Relaxed structures: FeIr2Rh

Films of FeIr2Rh with (100) faces were cut to different thicknesses. Each has the bulk's composition, and bare surfaces. The in-plane lattice was held at the bulk's, and all atoms relaxed.

FeIr2Rh (I-4m2), spin-polarized, relaxed in r2SCAN (VASP):
{"group": "I-4m2", "cell": {"a": 3.805, "c": 7.577}, "sites": [["Fe", "2a", 0, 0, 0], ["Ir", "2b", 0, 0, 0.5], ["Ir", "2c", 0, 0.5, 0.25], ["Rh", "2d", 0, 0.5, 0.75]]}

The (100) surface of FeIr2Rh (I-4m2), 3.8 Å film, spin-polarized, relaxed in r2SCAN (VASP):
8
Lattice="7.5773 0 0 0 3.8055 0 0 0 14.8818" pbc="T T F"
Rh 6.097 0 6.285
Fe 3.369 1.903 6.314
Ir 1.727 0 6.916
Ir 0.173 1.903 6.977
Ir 3.962 0 7.905
Ir 5.516 1.903 7.965
Fe 7.158 0 8.568
Rh 2.308 1.903 8.597

The (100) surface of FeIr2Rh (I-4m2), 3.8 Å film, spin-polarized, relaxed in PBEsol (Quantum ESPRESSO):
8
Lattice="7.515 0 0 0 3.7637 0 0 0 14.8818" pbc="T T F"
Rh 5.865 0 6.341
Fe 3.514 1.882 6.441
Ir 1.761 0 6.816
Ir 0.132 1.882 6.826
Ir 3.889 0 8.056
Ir 5.519 1.882 8.066
Fe 7.272 0 8.441
Rh 2.108 1.882 8.541

The (100) surface of FeIr2Rh (I-4m2), 5.6 Å film, spin-polarized, relaxed in r2SCAN (VASP):
12
Lattice="7.5773 0 0 0 3.8055 0 0 0 16.7637" pbc="T T F"
Rh 5.729 0 6.529
Fe 3.713 1.903 6.51
Ir 1.853 0 6.554
Ir 0.032 1.903 6.587
Ir 3.802 0 8.382
Fe 7.573 0 8.382
Rh 1.967 1.903 8.382
Ir 5.679 1.903 8.382
Ir 1.853 0 10.21
Rh 5.729 0 10.235
Ir 0.032 1.903 10.177
Fe 3.713 1.903 10.254

The (100) surface of FeIr2Rh (I-4m2), 5.6 Å film, spin-polarized, relaxed in PBEsol (Quantum ESPRESSO):
12
Lattice="7.515 0 0 0 3.7637 0 0 0 16.7637" pbc="T T F"
Rh 5.673 0 6.545
Fe 3.712 1.882 6.548
Ir 1.841 0 6.574
Ir 0.025 1.882 6.598
Ir 3.77 0 8.382
Fe 7.514 0 8.382
Rh 1.925 1.882 8.382
Ir 5.623 1.882 8.382
Ir 1.841 0 10.19
Rh 5.673 0 10.219
Ir 0.025 1.882 10.165
Fe 3.712 1.882 10.216

The (100) surface of FeIr2Rh (I-4m2), 7.5 Å film, spin-polarized, relaxed in r2SCAN (VASP):
16
Lattice="7.5773 0 0 0 3.8055 0 0 0 18.6455" pbc="T T F"
Rh 5.764 0 6.477
Fe 3.682 1.903 6.512
Ir 1.82 0 6.587
Ir 0.053 1.903 6.588
Ir 3.803 0 8.284
Ir 5.685 1.903 8.282
Fe 0.009 0 8.397
Rh 1.915 1.903 8.436
Rh 5.704 0 10.21
Fe 3.797 1.903 10.248
Ir 1.896 0 10.364
Ir 0.015 1.903 10.362
Ir 3.842 0 12.057
Fe 7.471 0 12.133
Ir 5.609 1.903 12.059
Rh 1.976 1.903 12.169

The (100) surface of FeIr2Rh (I-4m2), 7.5 Å film, spin-polarized, relaxed in PBEsol (Quantum ESPRESSO):
16
Lattice="7.515 0 0 0 3.7637 0 0 0 18.6455" pbc="T T F"
Rh 5.697 0 6.518
Ir 1.821 0 6.602
Ir 0.041 1.882 6.607
Fe 3.687 1.882 6.564
Ir 3.767 0 8.309
Ir 5.633 1.882 8.319
Fe 0 0 8.372
Rh 1.898 1.882 8.431
Rh 5.656 0 10.214
Ir 1.876 0 10.326
Ir 0.01 1.882 10.337
Fe 3.758 1.882 10.274
Ir 3.799 0 12.038
Ir 5.578 1.882 12.043
Fe 7.445 0 12.082
Rh 1.939 1.882 12.128
